Y3ScAl4Ge4 (Cm)

This crystal was modelled from ScAlGe (Cmcm) by replacing 75% of the Sc by Y in an ordered pattern.

How was it computed?
Structure relaxed by r2SCAN in a DFT program. Relaxed separately: PBEsol and the machine-learned potential PET-MAD-S 1.6.

Computing times, on virtual CPUs of a shared AMD EPYC server
Method | k-points | One run
r2SCAN | 6×5×5 | 99 s on 1 CPU
PBEsol | 6×5×5 | 62 s on 1 CPU
PET-MAD-S 1.6 | n/a | under 1 s on 1 CPU
One run is the wall time to compute the 12-atom cell from scratch, at fixed geometry with those k-points, plus any analysis of its bands, orbitals and charges, which differs between methods.

The density of states is a broadened average over interpolated bands, and can be 20% or more from the value at the Fermi level itself.

Where are the atoms?
The crystal is monoclinic (Cm). Its primitive cell in POSCAR format:
Y3ScAl4Ge4
1.0
2.0026 -5.1816 0
4.0029 -0.0009 5.7025
-4.0029 0.0009 5.7025
Al Sc Y Ge
4 1 3 4
Direct
0.0061 0.0007 0.9998
0.0007 0.4989 0.5037
0.0061 0.2502 0.2493
0.0007 0.7463 0.7511
0.3695 0.2825 0.9675
0.3814 0.7792 0.4708
0.6203 0.7208 0.0305
0.6203 0.2195 0.5292
0.7831 0.4226 0.8274
0.7844 0.9359 0.3141
0.2136 0.5681 0.1747
0.2136 0.0753 0.6819

What does the calculation predict?
Property | r2SCAN | PBEsol | PET-MAD-S 1.6
Formation energy (eV/atom) | −0.708 | −0.700 | −0.701
Volume per atom (Å³) | 19.71 | 19.29 | 19.72
Bulk modulus (GPa) | n/a | 89 | 84
Density of states within 0.4 eV of E_F (states/eV per atom) | 0.29 | 0.32 | n/a
Shear modulus (GPa) | n/a | 57 | 55

It has no band gap in r2SCAN, and the states at the Fermi level are mainly Y d and Ge p.

What is known of its stability?
At 0 K, r2SCAN finds no imaginary vibration at the zone centre. Its r2SCAN energy of mixing from ScAlGe and YAlGe in the Cmcm structure is +11 meV/atom.